Relaxed structures: GaAs

The crystal structure of GaAs was changed from wurtzite to zinc blende, NiAs type or rocksalt. The composition was held, and the atoms and the lattice relaxed within each structure's symmetry.

GaAs (P63/mmc), relaxed in PBEsol (GPAW):
{"group": "P6_3/mmc", "cell": {"a": 3.702, "c": 6.395}, "sites": [["As", "2c", "1/3", "2/3", 0.25], ["Ga", "2a", 0, 0, 0]]}
